Orthorhombic Ag2SnTe3 from first principles

The starting structure is that of Cu2GeTe3 (Imm2), with Cu replaced by Ag and Ge replaced by Sn.

We optimised the atoms and lattice with plane-wave PBEsol in GPAW, keeping the symmetry. For comparison we relaxed it with the machine-learned potential SevenNet-0.

Computing times, on virtual CPUs of a shared server
Method | k-points | One run
PBEsol (GPAW) | 9×9×9 | 2.5 min on 8 CPUs
SevenNet-0 | n/a | under 1 s on 1 CPU
One run is the wall time to compute the 6-atom cell from scratch, at fixed geometry with those k-points, plus any analysis of its bands, orbitals and charges, which differs between methods.

The density of states is a broadened average over interpolated bands, and can be 20% or more from the value at the Fermi level itself.

data_Ag2SnTe3
_symmetry_space_group_name_H-M 'Imm2'
_symmetry_Int_Tables_number 44
_cell_length_a 4.556
_cell_length_b 13.423
_cell_length_c 6.317
_cell_angle_alpha 90
_cell_angle_beta 90
_cell_angle_gamma 90
loop_
_atom_site_label
_atom_site_fract_x
_atom_site_fract_y
_atom_site_fract_z
Ag1 0 0.1669 0.2648
Sn1 0 0.5 0.2353
Te1 0 0.3276 0.9981
Te2 0 0 0.012

At 0 K, SevenNet-0 finds no imaginary vibration in a supercell of 48 atoms.

Method | Formation energy (eV/atom) | Volume per atom (Å³) | Bulk modulus (GPa) | Density of states at E_F (states/eV per atom)
PBEsol | −0.078 | 32.19 | n/a | 0.15
SevenNet-0 | −0.161 | 34.75 | 31 | n/a

It has no band gap in PBEsol, and the states at the Fermi level are mainly Te p and Ag d.